Relaxed structures: AuAl2

In AuAl2, every Au atom was replaced by Li, Ni, Cd or Hg. Each began in the structure of AuAl2, and the atoms and the lattice relaxed within its symmetry.

AuAl2 (Fm-3m), relaxed in SOGGA (VASP):
{"group": "Fm-3m", "cell": {"a": 5.986}, "sites": [["Al", "8c", 0.25, 0.25, 0.25], ["Au", "4a", 0, 0, 0]]}

AuAl2 (Fm-3m), relaxed in HSE12+SOC (our DFT code):
{"group": "Fm-3m", "cell": {"a": 5.995}, "sites": [["Al", "8c", 0.25, 0.25, 0.25], ["Au", "4a", 0, 0, 0]]}

AuAl2 (Fm-3m), relaxed in vdW-DF (SIESTA):
{"group": "Fm-3m", "cell": {"a": 6.169}, "sites": [["Al", "8c", 0.25, 0.25, 0.25], ["Au", "4a", 0, 0, 0]]}

LiAl2 (Fm-3m), unstable to distortion according to a learned potential, relaxed in SOGGA (VASP):
{"group": "Fm-3m", "cell": {"a": 5.901}, "sites": [["Al", "8c", 0.25, 0.25, 0.25], ["Li", "4a", 0, 0, 0]]}

LiAl2 (Fm-3m), unstable to distortion according to a learned potential, relaxed in HSE12+SOC (our DFT code):
{"group": "Fm-3m", "cell": {"a": 5.935}, "sites": [["Al", "8c", 0.25, 0.25, 0.25], ["Li", "4a", 0, 0, 0]]}

LiAl2 (Fm-3m), unstable to distortion according to a learned potential, relaxed in vdW-DF (SIESTA):
{"group": "Fm-3m", "cell": {"a": 6.154}, "sites": [["Al", "8c", 0.25, 0.25, 0.25], ["Li", "4a", 0, 0, 0]]}

NiAl2 (Fm-3m), relaxed in SOGGA (VASP):
{"group": "Fm-3m", "cell": {"a": 5.624}, "sites": [["Al", "8c", 0.25, 0.25, 0.25], ["Ni", "4a", 0, 0, 0]]}

NiAl2 (Fm-3m), relaxed in HSE12+SOC (our DFT code):
{"group": "Fm-3m", "cell": {"a": 5.63}, "sites": [["Al", "8c", 0.25, 0.25, 0.25], ["Ni", "4a", 0, 0, 0]]}

NiAl2 (Fm-3m), relaxed in vdW-DF (SIESTA):
{"group": "Fm-3m", "cell": {"a": 5.765}, "sites": [["Al", "8c", 0.25, 0.25, 0.25], ["Ni", "4a", 0, 0, 0]]}

CdAl2 (Fm-3m), unstable to distortion according to a learned potential, relaxed in PBEsol (GPAW):
{"group": "Fm-3m", "cell": {"a": 6.285}, "sites": [["Al", "8c", 0.25, 0.25, 0.25], ["Cd", "4a", 0, 0, 0]]}

CdAl2 (Fm-3m), unstable to distortion according to a learned potential, relaxed in SOGGA (VASP):
{"group": "Fm-3m", "cell": {"a": 6.27}, "sites": [["Al", "8c", 0.25, 0.25, 0.25], ["Cd", "4a", 0, 0, 0]]}

CdAl2 (Fm-3m), unstable to distortion according to a learned potential, relaxed in LDA (VASP):
{"group": "Fm-3m", "cell": {"a": 6.236}, "sites": [["Al", "8c", 0.25, 0.25, 0.25], ["Cd", "4a", 0, 0, 0]]}

CdAl2 (Fm-3m), unstable to distortion according to a learned potential, relaxed in HSE06 (our DFT code):
{"group": "Fm-3m", "cell": {"a": 6.344}, "sites": [["Al", "8c", 0.25, 0.25, 0.25], ["Cd", "4a", 0, 0, 0]]}

CdAl2 (Fm-3m), unstable to distortion according to a learned potential, relaxed in HSE12+SOC (our DFT code):
{"group": "Fm-3m", "cell": {"a": 6.333}, "sites": [["Al", "8c", 0.25, 0.25, 0.25], ["Cd", "4a", 0, 0, 0]]}

CdAl2 (Fm-3m), unstable to distortion according to a learned potential, relaxed in vdW-DF (SIESTA):
{"group": "Fm-3m", "cell": {"a": 6.551}, "sites": [["Al", "8c", 0.25, 0.25, 0.25], ["Cd", "4a", 0, 0, 0]]}

HgAl2 (Fm-3m), relaxed in r2SCAN (our DFT code):
{"group": "Fm-3m", "cell": {"a": 6.237}, "sites": [["Al", "8c", 0.25, 0.25, 0.25], ["Hg", "4a", 0, 0, 0]]}

HgAl2 (Fm-3m), relaxed in PBEsol (GPAW):
{"group": "Fm-3m", "cell": {"a": 6.254}, "sites": [["Al", "8c", 0.25, 0.25, 0.25], ["Hg", "4a", 0, 0, 0]]}

HgAl2 (Fm-3m), relaxed in SOGGA (VASP):
{"group": "Fm-3m", "cell": {"a": 6.214}, "sites": [["Al", "8c", 0.25, 0.25, 0.25], ["Hg", "4a", 0, 0, 0]]}

HgAl2 (Fm-3m), relaxed in LDA (VASP):
{"group": "Fm-3m", "cell": {"a": 6.194}, "sites": [["Al", "8c", 0.25, 0.25, 0.25], ["Hg", "4a", 0, 0, 0]]}

HgAl2 (Fm-3m), relaxed in HSE06 (our DFT code):
{"group": "Fm-3m", "cell": {"a": 6.248}, "sites": [["Al", "8c", 0.25, 0.25, 0.25], ["Hg", "4a", 0, 0, 0]]}

HgAl2 (Fm-3m), relaxed in HSE12+SOC (our DFT code):
{"group": "Fm-3m", "cell": {"a": 6.21}, "sites": [["Al", "8c", 0.25, 0.25, 0.25], ["Hg", "4a", 0, 0, 0]]}

HgAl2 (Fm-3m), relaxed in vdW-DF (SIESTA):
{"group": "Fm-3m", "cell": {"a": 6.423}, "sites": [["Al", "8c", 0.25, 0.25, 0.25], ["Hg", "4a", 0, 0, 0]]}

HgAl2 (Fm-3m), held on the lattice of AuAl2, relaxed in r2SCAN (our DFT code):
{"group": "Fm-3m", "cell": {"a": 6.01}, "sites": [["Al", "8c", 0.25, 0.25, 0.25], ["Hg", "4a", 0, 0, 0]]}

HgAl2 (Fm-3m), held on the lattice of AuAl2, relaxed in PBEsol (GPAW):
{"group": "Fm-3m", "cell": {"a": 6.012}, "sites": [["Al", "8c", 0.25, 0.25, 0.25], ["Hg", "4a", 0, 0, 0]]}

HgAl2 (Fm-3m), held on the lattice of AuAl2, relaxed in SOGGA (VASP):
{"group": "Fm-3m", "cell": {"a": 5.986}, "sites": [["Al", "8c", 0.25, 0.25, 0.25], ["Hg", "4a", 0, 0, 0]]}

HgAl2 (Fm-3m), held on the lattice of AuAl2, relaxed in LDA (VASP):
{"group": "Fm-3m", "cell": {"a": 5.966}, "sites": [["Al", "8c", 0.25, 0.25, 0.25], ["Hg", "4a", 0, 0, 0]]}

HgAl2 (Fm-3m), held on the lattice of AuAl2, relaxed in HSE06 (our DFT code):
{"group": "Fm-3m", "cell": {"a": 6.018}, "sites": [["Al", "8c", 0.25, 0.25, 0.25], ["Hg", "4a", 0, 0, 0]]}

HgAl2 (Fm-3m), held on the lattice of AuAl2, relaxed in HSE12+SOC (our DFT code):
{"group": "Fm-3m", "cell": {"a": 5.995}, "sites": [["Al", "8c", 0.25, 0.25, 0.25], ["Hg", "4a", 0, 0, 0]]}

HgAl2 (Fm-3m), held on the lattice of AuAl2, relaxed in vdW-DF (SIESTA):
{"group": "Fm-3m", "cell": {"a": 6.169}, "sites": [["Al", "8c", 0.25, 0.25, 0.25], ["Hg", "4a", 0, 0, 0]]}
